Relaxed structures: InN

The amount of C in InN was varied, by putting it in place of one N atom in cells of 36, 16 and 8 atoms. In each cell the atoms and the lattice relaxed.

InN (P63mc), relaxed in AM05 (ABINIT):
{"group": "P6_3mc", "cell": {"a": 3.539, "c": 5.715}, "sites": [["In", "2b", "1/3", "2/3", 0.0005], ["N", "2b", "1/3", "2/3", 0.3795]]}

C substituting for N in InN (P63mc), 5.56% C, spin-polarized, relaxed in r2SCAN (VASP):
{"group": "R3m", "cell": {"a": 10.651, "c": 17.274}, "sites": [["C", "3a", 0, 0, 0.0698], ["In", "3a", 0, 0, 0.2778], ["In", "3a", 0, 0, 0.6112], ["In", "3a", 0, 0, 0.9441], ["In", "9b", 0.1106, 0.5553, 0.4437], ["In", "9b", 0.1109, 0.2218, 0.4451], ["In", "9b", 0.111, 0.5555, 0.7794], ["In", "18c", 0.0005, 0.3325, 0.9449], ["N", "3a", 0, 0, 0.4043], ["N", "3a", 0, 0, 0.7369], ["N", "9b", 0.1096, 0.5548, 0.9056], ["N", "9b", 0.1102, 0.5551, 0.5689], ["N", "9b", 0.1108, 0.5554, 0.2377], ["N", "18c", 0.0004, 0.3325, 0.4042]]}

C substituting for N in InN (P63mc), 5.56% C, spin-polarized, relaxed in PBE (Quantum ESPRESSO):
{"group": "R3m", "cell": {"a": 10.726, "c": 17.41}, "sites": [["C", "3a", 0, 0, 0.4035], ["In", "3a", 0, 0, 0.2781], ["In", "3a", 0, 0, 0.6111], ["In", "3a", 0, 0, 0.9447], ["In", "9b", 0.1106, 0.5553, 0.7772], ["In", "9b", 0.1109, 0.2217, 0.4457], ["In", "9b", 0.1109, 0.2218, 0.7785], ["In", "18c", 0.0005, 0.3326, 0.2783], ["N", "3a", 0, 0, 0.0703], ["N", "3a", 0, 0, 0.7375], ["N", "9b", 0.1096, 0.5548, 0.2386], ["N", "9b", 0.1102, 0.5551, 0.9023], ["N", "9b", 0.1109, 0.5554, 0.571], ["N", "18c", 0.0005, 0.3326, 0.7375]]}

C substituting for N in InN (P63mc), 12.5% C, spin-polarized, relaxed in r2SCAN (VASP):
16
Lattice="-3.5543 0.0028 -5.7784 3.5543 0.0028 -5.7784 3.5543 -6.1611 0.0029" pbc="T T T"
N 3.557 -4.095 -9.371
N 1.777 -1.031 -9.402
In 1.777 -5.125 -8.669
In 0.014 -2.051 -8.654
N 1.777 -5.125 -6.483
C 5.331 -5.139 -6.486
N 0.012 -2.05 -6.474
N 3.542 -2.05 -6.474
In 0.003 -4.098 -5.764
In 3.552 -4.098 -5.764
In -1.777 -1.024 -5.796
In 1.777 -1.024 -5.733
N 3.552 -4.098 -3.593
N 1.777 -1.039 -3.55
In 1.777 -5.141 -2.89
In -0.014 -2.053 -2.875

C substituting for N in InN (P63mc), 12.5% C, spin-polarized, relaxed in PBE (Quantum ESPRESSO) (doubtful):
16
Lattice="-3.5741 0.0009 -5.8285 3.5741 0.0009 -5.8285 3.5741 -6.2022 0.0009" pbc="T T T"
N 3.578 -4.123 -9.457
N 1.787 -1.039 -9.485
In 1.787 -5.16 -8.745
In 0.013 -2.067 -8.728
N 1.787 -5.162 -6.542
C 5.361 -5.177 -6.546
N 0.012 -2.068 -6.531
N 3.562 -2.068 -6.531
In -0.004 -4.132 -5.815
In 3.578 -4.132 -5.815
In -1.787 -1.034 -5.843
In 1.787 -1.029 -5.787
N 3.57 -4.124 -3.628
N 1.787 -1.045 -3.586
In 1.787 -5.175 -2.907
In -0.013 -2.068 -2.9

C substituting for N in InN (P63mc), 25% C, spin-polarized, relaxed in r2SCAN (VASP):
8
Lattice="3.5455 0 0 -1.7728 3.0705 0 0 0 11.7418" pbc="T T T"
N 0 2.047 2.146
In 1.773 1.024 2.902
C 1.773 1.024 5.112
In 0 2.047 5.974
N 0 2.047 8.147
In 1.773 1.024 8.857
N 1.773 1.024 11.018
In 0 2.047 11.735

C substituting for N in InN (P63mc), 25% C, spin-polarized, relaxed in PBE (Quantum ESPRESSO):
8
Lattice="3.5699 0 0 -1.7849 3.0916 0 0 0 11.8001" pbc="T T T"
N 0 2.061 2.161
In 1.785 1.031 2.927
C 1.785 1.031 5.148
In 0 2.061 5.99
N 0 2.061 8.183
In 1.785 1.031 8.893
N 1.785 1.031 11.073
In 0 2.061 11.794

C substituting for N in InN (P63mc), 25% C, spin-polarized, relaxed in AM05 (ABINIT):
8
Lattice="3.5307 0 0 -1.7653 3.0577 0 0 0 11.6765" pbc="T T T"
N 0 2.038 2.138
In 1.765 1.019 2.899
C 1.765 1.019 5.097
In 0 2.038 5.926
N 0 2.038 8.096
In 1.765 1.019 8.799
N 1.765 1.019 10.956
In 0 2.038 11.67

C substituting for N in InN (P63mc), 25% C, spin-polarized, relaxed in r2SCAN+D4 (VASP):
8
Lattice="3.5361 0 0 -1.768 3.0623 0 0 0 11.6914" pbc="T T T"
N 0 2.042 2.139
In 1.768 1.021 2.894
C 1.768 1.021 5.1
In 0 2.042 5.94
N 0 2.042 8.112
In 1.768 1.021 8.813
N 1.768 1.021 10.971
In 0 2.042 11.683
